Relaxed structures from a DFT study of interstitial B in WSe2 (P63/mmc)

They can include metastable forms and reference structures, such as a clean host or a free molecule. Learned potentials proposed many of the starting structures, and made any amorphous part.

A periodic cell (BSe36W18, charge +3), relaxed in r2SCAN+rVV10:
55
Lattice="9.9001 0 0 4.95 8.5737 0 0 0 13.1509" pbc="T T T"
B 3.306 1.911 0.722
Se 1.592 0.919 1.435
Se 5.02 0.908 1.423
Se 3.296 3.9 1.419
Se 8.251 0.961 1.547
Se 6.623 3.826 1.508
Se 9.878 3.827 1.507
Se 8.252 6.644 1.506
Se 4.957 6.667 1.543
Se 11.543 6.667 1.528
W 3.3 1.906 3.154
W 6.582 1.939 3.179
W 9.913 1.939 3.181
W 4.971 4.731 3.178
W 11.519 4.736 3.18
W 8.246 4.76 3.194
W 6.636 7.613 3.181
W 9.861 7.606 3.181
W 13.192 7.614 3.198
Se 1.674 0.967 4.83
Se 4.933 0.964 4.827
Se 8.251 0.971 4.846
Se 3.301 3.793 4.827
Se 4.966 6.661 4.847
Se 6.595 3.809 4.874
Se 9.905 3.81 4.877
Se 8.252 6.673 4.879
Se 11.535 6.66 4.853
Se 6.58 1.891 8.301
Se 9.915 1.892 8.301
Se 4.931 4.753 8.299
Se 8.25 4.762 8.289
Se 11.563 4.757 8.298
Se 6.598 7.637 8.301
Se 9.901 7.633 8.299
Se 13.196 7.616 8.283
Se 3.299 1.902 8.38
W 1.633 0.942 10.01
W 4.974 0.936 10.009
W 8.253 0.954 9.955
W 3.299 3.842 10.007
W 6.596 3.809 9.95
W 9.912 3.809 9.954
W 4.954 6.671 9.955
W 8.254 6.679 9.955
W 11.553 6.671 9.956
Se 6.628 1.914 11.626
Se 9.869 1.912 11.628
Se 4.973 4.781 11.627
Se 8.249 4.76 11.603
Se 11.522 4.782 11.634
Se 6.593 7.588 11.63
Se 9.904 7.584 11.635
Se 13.198 7.617 11.616
Se 3.303 1.908 11.697

A periodic cell (BSe36W18, charge +1), relaxed in r2SCAN+rVV10:
55
Lattice="9.9001 0 0 4.95 8.5737 0 0 0 13.1509" pbc="T T T"
Se 11.4 6.585 1.474
Se 1.792 1.037 1.552
Se 5.01 0.953 1.616
Se 6.614 3.815 1.595
Se 9.892 3.815 1.587
Se 3.329 3.864 1.616
Se 8.241 6.662 1.589
Se 8.308 0.906 1.672
Se 4.941 6.721 1.656
W 3.372 1.945 3.272
W 6.638 1.913 3.272
W 10.074 1.973 3.277
W 4.979 4.79 3.271
W 8.237 4.752 3.274
W 11.507 4.779 3.274
W 12.841 7.402 3.272
W 9.89 7.575 3.272
W 6.728 7.736 3.272
B 14.539 8.435 3.295
Se 8.301 0.908 4.884
Se 5.011 0.952 4.927
Se 6.612 3.814 4.95
Se 3.331 3.864 4.928
Se 4.94 6.728 4.884
Se 1.798 1.037 4.996
Se 9.893 3.817 4.964
Se 8.241 6.661 4.958
Se 11.401 6.585 5.07
Se 3.309 1.91 8.183
Se 6.608 1.906 8.18
Se 9.905 1.904 8.183
Se 4.955 4.768 8.18
Se 8.255 4.767 8.184
Se 11.552 4.761 8.188
Se 6.602 7.625 8.183
Se 9.901 7.623 8.188
Se 13.201 7.62 8.182
W 1.662 0.961 9.844
W 4.962 0.961 9.844
W 8.259 0.956 9.844
W 3.312 3.818 9.844
W 6.609 3.816 9.843
W 9.907 3.814 9.845
W 4.957 6.676 9.844
W 8.255 6.675 9.845
W 11.557 6.673 9.845
Se 3.31 1.909 11.505
Se 6.608 1.906 11.507
Se 9.905 1.905 11.506
Se 4.956 4.767 11.506
Se 8.253 4.764 11.506
Se 11.554 4.76 11.503
Se 6.602 7.625 11.506
Se 9.9 7.624 11.504
Se 13.202 7.62 11.506

A periodic cell (BSe36W18, charge -1), relaxed in r2SCAN+rVV10:
55
Lattice="9.9001 0 0 4.95 8.5737 0 0 0 13.1509" pbc="T T T"
Se 9.902 3.883 1.528
Se 8.312 6.634 1.525
Se 11.493 6.634 1.511
Se 4.959 0.943 1.627
Se 1.673 0.969 1.636
Se 3.298 3.824 1.625
Se 6.612 3.82 1.611
Se 8.254 0.963 1.651
Se 4.958 6.668 1.653
W 3.313 1.912 3.273
W 6.597 1.913 3.272
W 9.909 2.129 3.273
W 4.955 4.755 3.274
W 8.294 4.789 3.273
W 11.501 4.8 3.273
W 6.802 7.515 3.272
W 12.98 7.494 3.274
W 9.907 7.553 3.272
B 14.82 8.552 3.275
Se 4.96 0.941 4.917
Se 1.671 0.966 4.907
Se 8.254 0.963 4.894
Se 3.297 3.824 4.922
Se 6.613 3.818 4.934
Se 4.959 6.669 4.892
Se 9.902 3.884 5.018
Se 8.312 6.635 5.02
Se 11.493 6.635 5.037
Se 3.299 1.905 8.177
Se 6.599 1.904 8.178
Se 9.899 1.904 8.181
Se 4.949 4.763 8.178
Se 8.248 4.761 8.186
Se 11.549 4.763 8.185
Se 6.598 7.621 8.18
Se 9.899 7.621 8.186
Se 13.201 7.622 8.181
W 1.655 0.957 9.845
W 4.953 0.959 9.845
W 8.253 0.958 9.846
W 3.306 3.812 9.845
W 6.601 3.812 9.845
W 9.903 3.812 9.847
W 4.954 6.671 9.845
W 8.252 6.673 9.846
W 11.556 6.673 9.846
Se 3.3 1.905 11.513
Se 6.599 1.904 11.513
Se 9.9 1.903 11.51
Se 4.948 4.762 11.513
Se 8.247 4.761 11.506
Se 11.552 4.762 11.506
Se 6.599 7.621 11.51
Se 9.9 7.622 11.507
Se 13.201 7.621 11.51

A periodic cell (BSe36W18, atomic moments summing to 0.9 μB), relaxed in r2SCAN+rVV10:
55
Lattice="9.9001 0 0 4.95 8.5737 0 0 0 13.1509" pbc="T T T"
Se 8.29 6.642 1.549
Se 11.443 6.606 1.485
Se 4.985 0.944 1.627
Se 1.735 1.004 1.606
Se 3.311 3.847 1.624
Se 6.611 3.82 1.609
Se 9.896 3.857 1.555
Se 8.283 0.938 1.663
Se 4.951 6.712 1.668
W 3.347 1.932 3.273
W 6.62 1.909 3.272
W 9.967 2.06 3.274
W 4.963 4.778 3.274
W 8.265 4.773 3.273
W 11.501 4.792 3.273
W 12.893 7.446 3.273
W 6.781 7.597 3.273
W 9.9 7.557 3.272
B 14.678 8.453 3.276
Se 4.985 0.944 4.918
Se 8.283 0.937 4.884
Se 1.736 1.004 4.941
Se 3.311 3.846 4.923
Se 6.611 3.818 4.937
Se 4.951 6.712 4.879
Se 9.896 3.858 4.992
Se 8.29 6.641 4.997
Se 11.443 6.605 5.061
Se 3.303 1.907 8.182
Se 6.602 1.906 8.182
Se 9.901 1.904 8.186
Se 4.951 4.765 8.182
Se 8.25 4.763 8.187
Se 11.551 4.762 8.187
Se 6.6 7.623 8.186
Se 9.9 7.623 8.188
Se 13.201 7.622 8.186
W 1.661 0.961 9.845
W 4.958 0.962 9.845
W 8.257 0.959 9.845
W 3.31 3.816 9.845
W 6.606 3.816 9.845
W 9.907 3.816 9.845
W 4.957 6.674 9.845
W 8.256 6.675 9.845
W 11.558 6.675 9.845
Se 3.304 1.907 11.508
Se 6.602 1.905 11.509
Se 9.902 1.904 11.505
Se 4.951 4.765 11.508
Se 8.25 4.763 11.504
Se 11.552 4.762 11.502
Se 6.6 7.623 11.504
Se 9.9 7.622 11.504
Se 13.201 7.621 11.504

A periodic cell (BSe36W18, charge +2, atomic moments summing to 0.8 μB), relaxed in r2SCAN+rVV10:
55
Lattice="9.9001 0 0 4.95 8.5737 0 0 0 13.1509" pbc="T T T"
B 3.309 1.914 1.101
Se 1.591 0.919 1.534
Se 5.024 0.91 1.523
Se 3.299 3.902 1.52
Se 8.252 0.966 1.63
Se 6.622 3.825 1.594
Se 9.882 3.823 1.59
Se 8.251 6.65 1.589
Se 4.963 6.666 1.627
Se 11.538 6.664 1.611
W 3.302 1.908 3.328
W 6.583 1.937 3.272
W 9.909 1.937 3.274
W 4.97 4.732 3.271
W 11.518 4.734 3.272
W 8.248 4.761 3.274
W 6.634 7.61 3.274
W 9.858 7.606 3.274
W 13.189 7.612 3.27
Se 4.959 0.949 4.948
Se 1.649 0.952 4.948
Se 8.251 0.961 4.923
Se 3.302 3.824 4.947
Se 4.959 6.665 4.924
Se 11.537 6.661 4.931
Se 6.602 3.813 4.952
Se 9.901 3.814 4.957
Se 8.253 6.667 4.96
Se 3.298 1.902 8.213
Se 6.597 1.901 8.202
Se 9.899 1.899 8.204
Se 4.947 4.761 8.201
Se 8.249 4.761 8.207
Se 11.547 4.763 8.202
Se 6.596 7.619 8.204
Se 9.899 7.618 8.203
Se 13.197 7.617 8.204
W 4.964 0.948 9.867
W 1.647 0.951 9.867
W 8.255 0.955 9.864
W 3.303 3.827 9.864
W 6.602 3.812 9.862
W 9.908 3.811 9.862
W 4.954 6.672 9.864
W 8.254 6.676 9.862
W 11.554 6.672 9.864
Se 3.301 1.906 11.501
Se 6.605 1.904 11.524
Se 9.891 1.903 11.523
Se 4.953 4.765 11.524
Se 8.249 4.76 11.515
Se 11.541 4.765 11.524
Se 6.595 7.611 11.523
Se 9.898 7.609 11.525
Se 13.197 7.617 11.522

A periodic cell (BSe36W18, charge +1), relaxed in r2SCAN+rVV10:
55
Lattice="9.9001 0 0 4.95 8.5737 0 0 0 13.1509" pbc="T T T"
Se 1.635 0.959 1.632
Se 4.938 0.963 1.628
Se 8.238 0.958 1.631
Se 3.29 3.823 1.635
Se 6.593 3.814 1.628
Se 9.889 3.82 1.631
Se 4.945 6.673 1.63
Se 8.243 6.678 1.627
Se 11.54 6.679 1.628
W 3.283 1.909 3.29
W 6.584 1.907 3.291
W 9.882 1.909 3.291
W 4.94 4.764 3.291
W 8.236 4.767 3.291
W 11.534 4.77 3.292
W 6.589 7.621 3.291
W 9.886 7.626 3.291
W 13.188 7.621 3.292
Se 1.636 0.958 4.949
Se 3.291 3.822 4.948
Se 4.937 0.963 4.952
Se 8.239 0.957 4.952
Se 6.592 3.814 4.954
Se 9.89 3.818 4.953
Se 4.946 6.672 4.951
Se 8.244 6.677 4.956
Se 11.54 6.679 4.954
Se 3.126 2.025 8.075
Se 13.338 7.558 8.142
Se 6.564 1.879 8.243
Se 9.874 1.944 8.167
Se 4.962 4.737 8.205
Se 8.248 4.788 8.199
Se 11.525 4.793 8.182
Se 6.646 7.659 8.213
Se 9.923 7.713 8.245
B 6.3 0.207 9.778
W 8.38 0.879 9.859
W 1.618 1.043 9.869
W 4.576 1.203 9.869
W 3.249 3.828 9.867
W 6.615 3.82 9.868
W 9.883 3.834 9.868
W 5.021 6.655 9.865
W 8.279 6.695 9.87
W 11.699 6.657 9.863
Se 6.566 1.866 11.47
Se 4.962 4.74 11.528
Se 8.247 4.785 11.537
Se 11.524 4.796 11.55
Se 6.643 7.655 11.522
Se 9.93 7.704 11.481
Se 9.866 1.94 11.566
Se 13.326 7.567 11.578
Se 3.13 2.024 11.666

A periodic cell (BSe36W18, charge -1), relaxed in r2SCAN+rVV10:
55
Lattice="9.9001 0 0 4.95 8.5737 0 0 0 13.1509" pbc="T T T"
Se 8.249 0.947 1.548
Se 1.652 0.95 1.549
Se 3.317 3.796 1.54
Se 6.588 3.793 1.54
Se 9.9 3.817 1.528
Se 8.248 6.682 1.532
Se 11.553 6.681 1.531
Se 4.948 0.947 1.562
Se 4.951 6.654 1.557
W 3.291 1.898 3.219
W 6.599 1.894 3.217
W 9.895 1.903 3.2
W 4.949 4.744 3.216
W 8.225 4.778 3.173
W 11.57 4.776 3.172
W 6.599 7.612 3.209
W 9.896 7.606 3.212
W 13.195 7.61 3.209
Se 9.9 3.879 4.768
Se 1.644 0.945 4.872
Se 4.95 0.942 4.883
Se 8.255 0.942 4.869
Se 3.291 3.809 4.878
Se 6.613 3.805 4.878
Se 4.951 6.659 4.878
Se 8.245 6.662 4.872
Se 11.555 6.66 4.873
Se 9.903 2.516 7.281
Se 3.244 1.872 8.313
Se 6.643 1.865 8.316
Se 4.951 4.765 8.278
Se 8.202 4.804 8.267
Se 11.596 4.81 8.271
Se 9.897 7.625 8.295
Se 6.575 7.663 8.313
Se 13.225 7.667 8.311
B 9.905 1.574 8.891
W 9.907 3.718 9.828
W 3.311 3.799 9.929
W 6.6 3.792 9.931
W 4.944 0.957 9.968
W 4.954 6.665 9.97
W 8.233 6.678 9.953
W 11.572 6.684 9.953
W 1.669 0.903 10.065
W 8.239 0.912 10.064
Se 8.289 4.719 11.538
Se 11.513 4.722 11.54
Se 3.326 1.932 11.648
Se 6.561 1.925 11.647
Se 4.953 4.741 11.594
Se 9.898 7.606 11.605
Se 9.902 1.914 11.672
Se 6.604 7.55 11.669
Se 13.196 7.56 11.67

A periodic cell (BSe76W38, charge +1), relaxed in r2SCAN+rVV10:
115
Lattice="-11.5501 -8.5737 0 -13.2001 5.7158 0 -6.6001 0 -13.1509" pbc="T T T"
Se -16.501 -7.622 -11.532
Se -24.75 -4.765 -11.523
Se -21.453 -4.758 -11.523
Se -18.152 -4.766 -11.534
Se -14.849 -4.762 -11.531
Se -26.398 -1.905 -11.527
Se -23.101 -1.906 -11.524
Se -19.8 -1.905 -11.528
Se -16.502 -1.904 -11.53
Se -13.201 -1.904 -11.527
Se -9.901 -1.905 -11.529
Se -24.749 0.953 -11.527
Se -21.45 0.95 -11.526
Se -18.148 0.954 -11.526
Se -14.852 0.952 -11.524
Se -11.556 0.951 -11.522
Se -8.255 0.951 -11.53
Se -19.802 3.81 -11.529
Se -16.495 3.808 -11.524
W -18.153 -6.67 -9.87
W -14.852 -6.668 -9.868
W -26.399 -3.809 -9.862
W -23.102 -3.81 -9.859
W -19.798 -3.81 -9.866
W -16.503 -3.81 -9.87
W -13.2 -3.81 -9.866
W -24.751 -0.951 -9.863
W -21.45 -0.954 -9.862
W -18.15 -0.952 -9.865
W -14.852 -0.954 -9.863
W -11.551 -0.954 -9.862
W -8.251 -0.953 -9.865
W -23.1 1.905 -9.864
W -19.8 1.905 -9.865
W -16.5 1.905 -9.86
W -13.203 1.904 -9.859
W -9.902 1.905 -9.865
W -18.15 4.761 -9.867
Se -16.505 -7.623 -8.209
Se -21.446 -4.764 -8.202
Se -18.149 -4.766 -8.205
Se -14.852 -4.759 -8.208
Se -11.551 -4.762 -8.2
Se -26.404 -1.902 -8.201
Se -23.102 -1.904 -8.198
Se -19.798 -1.905 -8.202
Se -16.502 -1.907 -8.202
Se -13.201 -1.907 -8.2
Se -9.898 -1.906 -8.202
Se -14.852 0.949 -8.198
Se -21.449 0.952 -8.201
Se -18.151 0.954 -8.2
Se -11.549 0.951 -8.2
Se -8.25 0.952 -8.203
Se -19.8 3.81 -8.203
Se -16.499 3.813 -8.199
Se -13.202 3.81 -8.196
Se -15.013 -6.549 -5.07
Se -18.176 -6.654 -4.955
Se -22.935 -3.883 -5.01
Se -19.736 -3.799 -4.957
Se -9.881 -3.839 -4.954
Se -16.502 -3.747 -4.952
Se -21.382 -0.95 -4.979
Se -11.514 -0.978 -4.954
Se -8.224 -0.971 -4.958
Se -18.113 -0.918 -4.959
Se -16.453 1.94 -4.953
Se -13.142 1.882 -4.976
Se -9.859 1.866 -4.957
Se -11.554 -6.708 -4.91
Se -13.196 -3.81 -4.945
Se -14.814 -0.927 -4.948
Se -4.928 -0.923 -4.943
Se -19.77 1.913 -4.945
Se -14.801 4.821 -4.909
B -25.023 -2.673 -3.376
W -13.552 -7.393 -3.287
W -21.358 -4.797 -3.288
W -11.54 -4.768 -3.288
W -8.223 -4.783 -3.289
W -18.126 -4.746 -3.284
W -14.891 -4.733 -3.284
W -22.932 -2.004 -3.295
W -19.746 -1.889 -3.288
W -16.478 -1.856 -3.285
W -13.175 -1.903 -3.287
W -9.865 -1.932 -3.288
W -6.575 -1.894 -3.288
W -11.51 0.925 -3.288
W -8.236 0.929 -3.286
W -18.104 0.976 -3.288
W -14.8 0.984 -3.287
W -4.975 1.013 -3.285
W -16.472 3.84 -3.286
W -13.01 3.754 -3.293
Se -11.553 -6.714 -1.684
Se -14.796 4.821 -1.679
Se -22.948 -3.874 -1.576
Se -19.74 -3.797 -1.615
Se -13.191 -3.81 -1.628
Se -9.88 -3.84 -1.623
Se -6.569 -3.803 -1.633
Se -16.503 -3.746 -1.616
Se -21.389 -0.951 -1.602
Se -11.513 -0.977 -1.622
Se -8.225 -0.973 -1.616
Se -18.115 -0.916 -1.616
Se -14.812 -0.926 -1.625
Se -4.929 -0.925 -1.63
Se -16.453 1.94 -1.622
Se -13.143 1.889 -1.601
Se -9.861 1.868 -1.617
Se -6.627 1.919 -1.614
Se -15.005 -6.554 -1.496

A periodic cell (BSe76W38, charge -1), relaxed in r2SCAN+rVV10:
115
Lattice="-11.5501 -8.5737 0 -13.2001 5.7158 0 -6.6001 0 -13.1509" pbc="T T T"
Se -18.143 -4.656 -11.613
Se -9.996 -1.963 -11.617
Se -16.402 3.768 -11.615
Se -16.474 -7.605 -11.495
Se -24.712 -4.767 -11.522
Se -21.426 -4.752 -11.523
Se -14.858 -4.753 -11.523
Se -26.392 -1.922 -11.522
Se -23.092 -1.904 -11.531
Se -19.802 -1.871 -11.52
Se -16.495 -1.879 -11.527
Se -13.215 -1.91 -11.527
Se -24.769 0.929 -11.52
Se -14.828 0.947 -11.525
Se -11.54 0.942 -11.524
Se -21.462 0.964 -11.524
Se -18.137 0.971 -11.525
Se -8.254 0.956 -11.487
Se -19.798 3.808 -11.486
W -14.825 -6.656 -9.862
W -18.143 -6.426 -9.863
W -26.383 -3.845 -9.861
W -23.073 -3.8 -9.862
W -19.764 -3.781 -9.862
W -16.522 -3.782 -9.863
W -13.212 -3.811 -9.862
W -8.474 -1.082 -9.862
W -24.748 -0.975 -9.862
W -11.553 -0.987 -9.862
W -21.462 -0.937 -9.862
W -18.141 -0.929 -9.863
W -14.847 -0.949 -9.862
B -6.62 -0.013 -9.861
W -23.136 1.916 -9.862
W -19.799 1.896 -9.863
W -16.464 1.929 -9.863
W -13.181 1.898 -9.863
W -9.906 1.916 -9.863
W -17.934 4.65 -9.863
Se -16.475 -7.606 -8.231
Se -21.426 -4.753 -8.203
Se -14.858 -4.754 -8.201
Se -11.569 -4.786 -8.204
Se -26.392 -1.92 -8.2
Se -23.093 -1.904 -8.193
Se -19.802 -1.872 -8.205
Se -16.496 -1.878 -8.199
Se -13.214 -1.91 -8.197
Se -14.828 0.948 -8.201
Se -11.54 0.942 -8.202
Se -21.461 0.965 -8.201
Se -18.136 0.971 -8.201
Se -8.253 0.958 -8.238
Se -19.798 3.808 -8.239
Se -13.162 3.806 -8.203
Se -18.143 -4.656 -8.113
Se -9.995 -1.962 -8.107
Se -16.403 3.768 -8.11
Se -18.149 -6.667 -4.955
Se -14.849 -6.67 -4.952
Se -18.149 -0.953 -4.952
Se -14.848 -0.951 -4.95
Se -11.554 -0.951 -4.95
Se -8.25 -0.953 -4.956
Se -4.95 -0.953 -4.956
Se -19.801 1.903 -4.956
Se -9.9 1.906 -4.954
Se -11.55 -6.668 -4.947
Se -23.101 -3.81 -4.948
Se -19.803 -3.809 -4.95
Se -16.497 -3.808 -4.949
Se -13.2 -3.813 -4.949
Se -9.902 -3.813 -4.95
Se -21.452 -0.954 -4.95
Se -16.499 1.904 -4.949
Se -13.2 1.908 -4.949
Se -14.847 4.766 -4.946
W -13.2 -7.62 -3.283
W -21.45 -4.763 -3.285
W -18.149 -4.762 -3.29
W -14.85 -4.765 -3.286
W -11.55 -4.763 -3.283
W -8.249 -4.763 -3.288
W -23.099 -1.904 -3.283
W -19.8 -1.905 -3.287
W -16.498 -1.904 -3.286
W -13.2 -1.905 -3.286
W -9.9 -1.904 -3.291
W -6.601 -1.907 -3.292
W -18.151 0.952 -3.289
W -14.848 0.953 -3.285
W -11.55 0.954 -3.287
W -8.248 0.954 -3.292
W -4.95 0.953 -3.29
W -16.501 3.811 -3.287
W -13.199 3.811 -3.283
Se -14.852 -6.67 -1.621
Se -11.549 -6.669 -1.618
Se -23.099 -3.81 -1.619
Se -19.797 -3.811 -1.625
Se -16.499 -3.81 -1.624
Se -13.203 -3.811 -1.622
Se -9.898 -3.807 -1.625
Se -6.6 -3.81 -1.625
Se -21.448 -0.951 -1.62
Se -18.15 -0.953 -1.624
Se -14.849 -0.952 -1.62
Se -11.55 -0.952 -1.623
Se -8.249 -0.952 -1.629
Se -4.954 -0.952 -1.628
Se -16.501 1.903 -1.625
Se -13.199 1.907 -1.619
Se -9.898 1.901 -1.626
Se -6.599 1.906 -1.626
Se -14.852 4.762 -1.619

A periodic cell (BSe76W38, atomic moments summing to 0.9 μB), relaxed in r2SCAN+rVV10:
115
Lattice="-11.5501 -8.5737 0 -13.2001 5.7158 0 -6.6001 0 -13.1509" pbc="T T T"
Se -18.133 -4.694 -11.582
Se -10.048 -1.99 -11.634
Se -16.425 3.792 -11.584
Se -16.415 -7.575 -11.533
Se -24.713 -4.77 -11.524
Se -21.424 -4.771 -11.522
Se -14.849 -4.742 -11.528
Se -26.372 -1.921 -11.528
Se -23.084 -1.912 -11.532
Se -19.801 -1.888 -11.516
Se -16.51 -1.88 -11.532
Se -13.241 -1.907 -11.53
Se -24.778 0.917 -11.524
Se -11.545 0.936 -11.522
Se -8.233 0.928 -11.483
Se -21.466 0.963 -11.52
Se -18.152 0.98 -11.525
Se -14.846 0.958 -11.522
Se -19.813 3.843 -11.478
W -14.795 -6.641 -9.862
W -18.083 -6.507 -9.862
W -26.371 -3.832 -9.861
W -23.069 -3.81 -9.861
W -19.77 -3.806 -9.861
W -16.508 -3.781 -9.862
W -13.214 -3.808 -9.862
W -8.565 -1.131 -9.862
W -24.739 -0.981 -9.861
W -11.582 -0.995 -9.862
W -21.46 -0.943 -9.861
W -18.148 -0.926 -9.861
W -14.87 -0.946 -9.862
B -6.778 -0.123 -9.86
W -23.156 1.901 -9.862
W -19.809 1.912 -9.862
W -16.488 1.934 -9.861
W -13.186 1.898 -9.862
W -9.896 1.896 -9.862
W -17.966 4.738 -9.86
Se -16.414 -7.573 -8.19
Se -21.424 -4.772 -8.2
Se -11.577 -4.798 -8.2
Se -14.848 -4.741 -8.195
Se -26.372 -1.919 -8.194
Se -23.084 -1.912 -8.19
Se -19.801 -1.888 -8.204
Se -16.509 -1.88 -8.193
Se -13.242 -1.906 -8.194
Se -11.544 0.936 -8.202
Se -8.232 0.928 -8.241
Se -21.466 0.964 -8.203
Se -18.153 0.979 -8.198
Se -14.845 0.958 -8.201
Se -19.815 3.843 -8.245
Se -13.163 3.803 -8.198
Se -18.133 -4.694 -8.141
Se -10.048 -1.991 -8.09
Se -16.425 3.792 -8.137
Se -18.149 -6.667 -4.953
Se -18.149 -0.953 -4.952
Se -8.251 -0.953 -4.953
Se -4.951 -0.952 -4.953
Se -19.802 1.904 -4.955
Se -9.9 1.905 -4.951
Se -14.847 -6.668 -4.949
Se -11.549 -6.668 -4.946
Se -23.1 -3.809 -4.948
Se -19.801 -3.81 -4.949
Se -16.497 -3.809 -4.948
Se -13.199 -3.812 -4.947
Se -9.903 -3.814 -4.946
Se -21.451 -0.953 -4.95
Se -14.848 -0.952 -4.949
Se -11.554 -0.951 -4.946
Se -16.499 1.904 -4.95
Se -13.199 1.908 -4.949
Se -14.848 4.765 -4.947
W -13.199 -7.621 -3.283
W -21.449 -4.763 -3.285
W -18.148 -4.762 -3.288
W -14.849 -4.764 -3.284
W -11.55 -4.764 -3.281
W -8.249 -4.763 -3.287
W -23.098 -1.904 -3.284
W -19.799 -1.905 -3.287
W -16.498 -1.903 -3.285
W -13.201 -1.906 -3.283
W -9.901 -1.905 -3.288
W -6.602 -1.906 -3.291
W -18.151 0.952 -3.29
W -14.848 0.953 -3.285
W -11.55 0.954 -3.285
W -8.248 0.953 -3.289
W -4.95 0.954 -3.289
W -16.502 3.811 -3.287
W -13.199 3.812 -3.284
Se -14.851 -6.67 -1.621
Se -11.549 -6.67 -1.619
Se -23.098 -3.809 -1.621
Se -19.798 -3.81 -1.624
Se -16.499 -3.81 -1.623
Se -13.202 -3.811 -1.62
Se -9.898 -3.808 -1.623
Se -6.599 -3.81 -1.625
Se -21.446 -0.951 -1.621
Se -18.149 -0.953 -1.624
Se -14.849 -0.951 -1.62
Se -11.55 -0.952 -1.621
Se -8.25 -0.952 -1.626
Se -4.955 -0.951 -1.628
Se -16.502 1.902 -1.627
Se -13.2 1.908 -1.619
Se -9.898 1.903 -1.624
Se -6.599 1.907 -1.625
Se -14.852 4.762 -1.621

A periodic cell (BSe36W18, charge +1), relaxed in HSE06:
55
Lattice="9.9001 0 0 4.95 8.5737 0 0 0 13.1509" pbc="T T T"
Se 1.637 0.959 1.644
Se 4.938 0.963 1.642
Se 8.238 0.958 1.643
Se 3.29 3.823 1.645
Se 6.592 3.815 1.641
Se 9.889 3.819 1.643
Se 4.945 6.673 1.643
Se 8.243 6.677 1.641
Se 11.54 6.679 1.642
W 3.282 1.909 3.29
W 6.583 1.906 3.291
W 9.882 1.907 3.291
W 4.938 4.764 3.291
W 8.235 4.766 3.291
W 11.532 4.768 3.291
W 6.588 7.621 3.291
W 9.885 7.626 3.29
W 13.187 7.62 3.291
Se 1.637 0.958 4.937
Se 4.937 0.962 4.939
Se 8.239 0.957 4.939
Se 3.29 3.823 4.936
Se 6.592 3.815 4.941
Se 9.889 3.818 4.939
Se 4.946 6.673 4.939
Se 8.244 6.677 4.941
Se 11.54 6.678 4.94
Se 3.12 2.028 8.091
Se 9.875 1.945 8.181
Se 4.961 4.737 8.219
Se 8.247 4.787 8.211
Se 11.525 4.794 8.195
Se 13.339 7.559 8.161
Se 6.646 7.658 8.228
Se 6.562 1.876 8.258
Se 9.926 7.71 8.257
B 6.3 0.21 9.779
W 8.379 0.879 9.86
W 1.617 1.042 9.868
W 4.579 1.201 9.869
W 3.248 3.832 9.868
W 6.617 3.819 9.868
W 9.884 3.837 9.867
W 5.025 6.654 9.866
W 8.283 6.694 9.868
W 11.701 6.658 9.863
Se 6.565 1.865 11.457
Se 4.962 4.739 11.515
Se 8.246 4.786 11.524
Se 11.524 4.797 11.538
Se 6.645 7.656 11.508
Se 9.931 7.706 11.466
Se 9.868 1.942 11.55
Se 3.125 2.026 11.65
Se 13.329 7.566 11.563

A periodic cell (BSe36W18, net moment 1 μB), relaxed in HSE06:
55
Lattice="9.9001 0 0 4.95 8.5737 0 0 0 13.1509" pbc="T T T"
Se 11.443 6.605 1.496
Se 4.984 0.943 1.636
Se 1.735 1.004 1.615
Se 3.309 3.846 1.633
Se 6.61 3.82 1.618
Se 9.895 3.856 1.566
Se 8.288 6.641 1.56
Se 8.282 0.937 1.671
Se 4.95 6.711 1.676
W 3.349 1.933 3.273
W 6.621 1.91 3.272
W 9.968 2.06 3.274
W 4.964 4.778 3.274
W 8.265 4.774 3.273
W 11.502 4.793 3.273
W 12.895 7.447 3.273
W 6.78 7.598 3.273
W 9.901 7.558 3.272
B 14.678 8.453 3.276
Se 4.984 0.942 4.909
Se 8.281 0.936 4.875
Se 1.736 1.004 4.932
Se 3.309 3.846 4.914
Se 6.611 3.818 4.928
Se 4.95 6.711 4.87
Se 9.895 3.856 4.981
Se 8.288 6.64 4.986
Se 11.442 6.605 5.05
Se 3.304 1.908 8.193
Se 6.603 1.906 8.193
Se 9.902 1.905 8.195
Se 4.952 4.766 8.193
Se 8.251 4.764 8.196
Se 11.553 4.763 8.196
Se 6.601 7.624 8.195
Se 9.901 7.624 8.198
Se 13.201 7.622 8.195
W 1.659 0.96 9.845
W 4.957 0.961 9.845
W 8.257 0.958 9.845
W 3.309 3.816 9.845
W 6.606 3.816 9.845
W 9.906 3.815 9.845
W 4.957 6.675 9.845
W 8.255 6.674 9.845
W 11.557 6.674 9.845
Se 3.304 1.907 11.497
Se 6.603 1.906 11.498
Se 9.903 1.905 11.496
Se 4.952 4.766 11.497
Se 8.251 4.763 11.495
Se 11.553 4.762 11.493
Se 6.601 7.624 11.495
Se 9.901 7.623 11.495
Se 13.202 7.622 11.496
